Relaxed structures: WO3

One point defect at a time was put into WO3: O vacancy; W interstitial. The perfect cell has 32 atoms. Its lattice was held, and the atoms relaxed.

A neutral W interstitial in WO3 (Pm-3m), 32-atom cell, spin-polarized, relaxed in PBE (Quantum ESPRESSO):
{"group": "Pm-3m", "cell": {"a": 7.668}, "sites": [["O", "12i", 0, 0.2388, 0.2388], ["O", "12j", 0.2489, 0.2489, 0.5], ["W", "1a", 0, 0, 0], ["W", "8g", 0.2523, 0.2523, 0.2523]]}
